Relaxed structures: NbOSe

In NbOSe, every Se atom was replaced by S or Te. Each began in the structure of NbOSe, and the atoms and the lattice relaxed within its symmetry.

NbOS (Cmmm), held on the lattice of NbOSe, relaxed in PBE (VASP):
{"group": "Cmmm", "cell": {"a": 6.774, "b": 9.187, "c": 3.246}, "sites": [["Nb", "2a", 0, 0, 0], ["Nb", "2c", 0, 0.5, 0.5], ["O", "4h", 0.1869, 0, 0.5], ["S", "4i", 0, 0.2932, 0]]}
